Relaxed structures: Hf4Zr2TiN7

The amount of O in Hf4Zr2TiN7 was varied, by putting it in place of one N atom (site 4 of 7) in cells of 42 and 14 atoms. In each cell the atoms and the lattice relaxed.

Hf4Zr2TiN7 (R3m), relaxed in PBEsol (our DFT code):
{"group": "R3m", "cell": {"a": 3.166, "c": 54.38}, "sites": [["Hf", "3a", 0, 0, 0.0025], ["Hf", "3a", 0, 0, 0.2871], ["Hf", "3a", 0, 0, 0.426], ["Hf", "3a", 0, 0, 0.8567], ["N", "3a", 0, 0, 0.0692], ["N", "3a", 0, 0, 0.2136], ["N", "3a", 0, 0, 0.359], ["N", "3a", 0, 0, 0.4999], ["N", "3a", 0, 0, 0.6448], ["N", "3a", 0, 0, 0.7828], ["N", "3a", 0, 0, 0.9306], ["Ti", "3a", 0, 0, 0.714], ["Zr", "3a", 0, 0, 0.1414], ["Zr", "3a", 0, 0, 0.5722]]}

Hf4Zr2TiN7 (R3m), relaxed in SCAN (VASP):
{"group": "R3m", "cell": {"a": 3.169, "c": 54.564}, "sites": [["Hf", "3a", 0, 0, 0.0025], ["Hf", "3a", 0, 0, 0.2873], ["Hf", "3a", 0, 0, 0.4259], ["Hf", "3a", 0, 0, 0.8568], ["N", "3a", 0, 0, 0.0694], ["N", "3a", 0, 0, 0.2132], ["N", "3a", 0, 0, 0.3585], ["N", "3a", 0, 0, 0.5005], ["N", "3a", 0, 0, 0.6448], ["N", "3a", 0, 0, 0.7822], ["N", "3a", 0, 0, 0.9314], ["Ti", "3a", 0, 0, 0.7136], ["Zr", "3a", 0, 0, 0.1414], ["Zr", "3a", 0, 0, 0.5724]]}

Hf4Zr2TiN7 (R3m), relaxed in HSE06 (our DFT code):
{"group": "R3m", "cell": {"a": 3.177, "c": 54.562}, "sites": [["Hf", "3a", 0, 0, 0.1433], ["Hf", "3a", 0, 0, 0.574], ["Hf", "3a", 0, 0, 0.713], ["Hf", "3a", 0, 0, 0.9973], ["N", "3a", 0, 0, 0.0693], ["N", "3a", 0, 0, 0.2173], ["N", "3a", 0, 0, 0.3552], ["N", "3a", 0, 0, 0.5], ["N", "3a", 0, 0, 0.6409], ["N", "3a", 0, 0, 0.7865], ["N", "3a", 0, 0, 0.9307], ["Ti", "3a", 0, 0, 0.2862], ["Zr", "3a", 0, 0, 0.4278], ["Zr", "3a", 0, 0, 0.8586]]}

Hf4Zr2TiN7 (R3m), relaxed in HSE12s (our DFT code):
{"group": "R3m", "cell": {"a": 3.171, "c": 54.459}, "sites": [["Hf", "3a", 0, 0, 0.1433], ["Hf", "3a", 0, 0, 0.574], ["Hf", "3a", 0, 0, 0.713], ["Hf", "3a", 0, 0, 0.9973], ["N", "3a", 0, 0, 0.0693], ["N", "3a", 0, 0, 0.2173], ["N", "3a", 0, 0, 0.3552], ["N", "3a", 0, 0, 0.5], ["N", "3a", 0, 0, 0.6408], ["N", "3a", 0, 0, 0.7865], ["N", "3a", 0, 0, 0.9308], ["Ti", "3a", 0, 0, 0.2861], ["Zr", "3a", 0, 0, 0.4278], ["Zr", "3a", 0, 0, 0.8586]]}

O substituting for N (site 4 of 7) in Hf4Zr2TiN7 (R3m), 4.76% O, relaxed in r2SCAN (our DFT code):
42
Lattice="0.0003 5.5205 -0.0004 -4.7807 -2.7605 -0.0004 -1.5913 0.9187 18.2543" pbc="T T T"
Hf -3.187 0.001 0.136
Hf -4.78 2.76 0.136
Hf -1.594 2.76 0.136
N -4.78 -0.921 1.387
N -3.187 1.84 1.384
N -1.592 4.6 1.387
Ti -4.773 0.924 2.582
Ti -1.6 0.924 2.58
Ti -3.187 3.672 2.582
N -3.188 0.006 3.803
N -4.772 2.755 3.803
N -1.599 2.757 3.803
Hf -4.781 -0.921 5.055
Hf -3.186 1.839 5.104
Hf -1.593 4.601 5.055
N -4.771 0.924 6.347
N -1.602 0.925 6.348
N -3.186 3.67 6.347
Zr -3.186 -0.088 7.718
Zr -4.855 2.803 7.715
Zr -1.517 2.803 7.718
O -3.186 1.839 9.147
N -4.779 -0.921 9.152
N -1.592 4.599 9.152
Hf -4.844 0.882 10.446
Hf -1.527 0.882 10.447
Hf -3.186 3.754 10.446
N -3.186 0.016 11.671
N -4.764 2.751 11.671
N -1.607 2.752 11.671
Zr -4.78 -0.922 13.093
Zr -3.186 1.839 13.063
Zr -1.592 4.6 13.093
N -4.772 0.921 14.478
N -1.6 0.924 14.478
N -3.183 3.672 14.478
Hf -3.185 -0.003 15.722
Hf -4.78 2.76 15.717
Hf -1.589 2.76 15.722
N -4.779 -0.922 17.057
N -3.185 1.839 17.057
N -1.591 4.6 17.057

O substituting for N (site 4 of 7) in Hf4Zr2TiN7 (R3m), 4.76% O, relaxed in PBEsol (our DFT code):
42
Lattice="-0.0006 5.4849 -0.0002 -4.7503 -2.7419 -0.0002 -1.5824 0.9136 18.1275" pbc="T T T"
Hf -3.167 0 0.13
Hf -4.751 2.743 0.131
Hf -1.584 2.743 0.13
N -4.75 -0.914 1.393
N -3.168 1.829 1.39
N -1.583 4.571 1.393
Ti -4.749 0.915 2.571
Ti -1.586 0.916 2.571
Ti -3.167 3.655 2.571
N -3.168 0.006 3.766
N -4.744 2.739 3.766
N -1.589 2.74 3.766
Hf -4.75 -0.914 5.029
Hf -1.583 4.571 5.029
Hf -3.166 1.828 5.063
N -4.745 0.917 6.32
N -1.589 0.917 6.32
N -3.167 3.651 6.32
Zr -3.166 -0.069 7.668
Zr -4.811 2.778 7.666
Zr -1.523 2.776 7.668
N -4.749 -0.913 9.067
O -3.166 1.828 9.074
N -1.584 4.57 9.067
Hf -4.81 0.881 10.368
Hf -1.523 0.879 10.37
Hf -3.168 3.726 10.368
N -3.167 0.014 11.605
N -4.738 2.735 11.605
N -1.596 2.736 11.605
Zr -4.75 -0.914 12.997
Zr -3.167 1.829 12.968
Zr -1.583 4.571 12.997
N -4.743 0.916 14.357
N -1.591 0.918 14.356
N -3.165 3.65 14.357
Hf -3.166 -0.002 15.614
Hf -4.751 2.743 15.611
Hf -1.582 2.743 15.614
N -4.75 -0.915 16.939
N -3.166 1.828 16.939
N -1.583 4.571 16.939

O substituting for N (site 4 of 7) in Hf4Zr2TiN7 (R3m), 4.76% O, relaxed in HSE06 (our DFT code):
42
Lattice="0.0002 5.5068 -0.0002 -4.7689 -2.7536 -0.0002 -1.5887 0.9172 18.1802" pbc="T T T"
Hf -3.179 0.006 0.139
Hf -4.763 2.75 0.138
Hf -1.595 2.75 0.139
N -4.768 -0.919 1.398
N -3.18 1.836 1.388
N -1.588 4.589 1.398
Ti -4.737 0.937 2.577
Ti -1.621 0.936 2.574
Ti -3.18 3.634 2.577
N -3.18 0.013 3.781
N -4.755 2.745 3.782
N -1.601 2.748 3.781
Hf -4.77 -0.919 5.023
Hf -1.589 4.59 5.023
Hf -3.178 1.835 5.113
N -4.764 0.92 6.337
N -1.594 0.92 6.338
N -3.179 3.666 6.337
Zr -3.178 -0.097 7.687
Zr -4.853 2.802 7.686
Zr -1.505 2.801 7.687
N -4.768 -0.918 9.106
O -3.179 1.835 9.087
N -1.589 4.588 9.106
Hf -4.834 0.88 10.402
Hf -1.523 0.88 10.402
Hf -3.179 3.746 10.402
N -3.18 0.017 11.63
N -4.753 2.744 11.631
N -1.604 2.745 11.63
Zr -4.769 -0.918 13.037
Zr -3.177 1.834 13.007
Zr -1.59 4.589 13.037
N -4.759 0.919 14.404
N -1.599 0.923 14.404
N -3.176 3.662 14.404
Hf -4.77 2.754 15.643
Hf -3.178 -0.003 15.653
Hf -1.587 2.753 15.653
N -4.768 -0.918 16.988
N -3.178 1.835 16.989
N -1.589 4.588 16.988

O substituting for N (site 4 of 7) in Hf4Zr2TiN7 (R3m), 14.3% O, relaxed in r2SCAN (our DFT code):
14
Lattice="-1.5882 2.7509 0 1.5882 2.7509 0 -1.5882 -0.917 -18.4001" pbc="T T T"
Hf 0 1.834 -18.263
N -1.588 0.917 -17.009
Ti -1.588 2.751 -15.831
N 0 1.834 -14.586
Hf -1.588 0.917 -13.299
N -1.588 2.751 -12.063
Zr 0 1.834 -10.682
O 0 3.668 -9.117
Hf -1.588 2.751 -7.784
N 0 1.834 -6.617
Zr 0 3.668 -5.209
N -1.588 2.751 -3.793
Hf 0 1.834 -2.538
N 0 3.668 -1.208

O substituting for N (site 4 of 7) in Hf4Zr2TiN7 (R3m), 14.3% O, relaxed in PBEsol (our DFT code):
14
Lattice="-1.5806 2.7377 0 1.5806 2.7377 0 -1.5806 -0.9126 -18.1968" pbc="T T T"
Hf 0 1.825 -18.063
N -1.581 0.913 -16.802
Ti -1.581 2.738 -15.637
N 0 1.825 -14.424
Hf -1.581 0.913 -13.138
N -1.581 2.738 -11.882
Zr 0 1.825 -10.551
O 0 3.65 -9.06
Hf -1.581 2.738 -7.727
N 0 1.825 -6.539
Zr 0 3.65 -5.162
N -1.581 2.738 -3.78
Hf 0 1.825 -2.516
N 0 3.65 -1.195

O substituting for N (site 4 of 7) in Hf4Zr2TiN7 (R3m), 14.3% O, relaxed in SCAN (VASP):
14
Lattice="-1.5801 2.7368 0 1.5801 2.7368 0 -1.5801 -0.9123 -18.3366" pbc="T T T"
Hf 0 1.825 -18.206
N -1.58 0.912 -16.964
Ti -1.58 2.737 -15.779
N 0 1.825 -14.535
Hf -1.58 0.912 -13.258
N -1.58 2.737 -12.038
Zr 0 1.825 -10.645
O 0 3.649 -9.07
Hf -1.58 2.737 -7.753
N 0 1.825 -6.607
Zr 0 3.649 -5.187
N -1.58 2.737 -3.762
Hf 0 1.825 -2.52
N 0 3.649 -1.202

O substituting for N (site 4 of 7) in Hf4Zr2TiN7 (R3m), 14.3% O, relaxed in HSE06 (our DFT code):
14
Lattice="-1.5845 2.7445 0 1.5845 2.7445 0 -1.5845 -0.9148 -18.3105" pbc="T T T"
Hf 0 1.83 -18.166
N -1.585 0.915 -16.908
Ti -1.585 2.744 -15.753
N 0 1.83 -14.519
Hf -1.585 0.915 -13.226
N -1.585 2.744 -11.988
Zr 0 1.83 -10.631
O 0 3.659 -9.091
Hf -1.585 2.744 -7.755
N 0 1.83 -6.576
Zr 0 3.659 -5.19
N -1.585 2.744 -3.792
Hf 0 1.83 -2.533
N 0 3.659 -1.203

O substituting for N (site 4 of 7) in Hf4Zr2TiN7 (R3m), 14.3% O, relaxed in HSE12s (our DFT code):
14
Lattice="-1.5822 2.7404 0 1.5822 2.7404 0 -1.5822 -0.9135 -18.256" pbc="T T T"
Hf 0 1.827 -18.113
N -1.582 0.913 -16.852
Ti -1.582 2.74 -15.701
N 0 1.827 -14.476
Hf -1.582 0.913 -13.181
N -1.582 2.74 -11.946
Zr 0 1.827 -10.593
O 0 3.654 -9.068
Hf -1.582 2.74 -7.739
N 0 1.827 -6.56
Zr 0 3.654 -5.178
N -1.582 2.74 -3.785
Hf 0 1.827 -2.527
N 0 3.654 -1.2
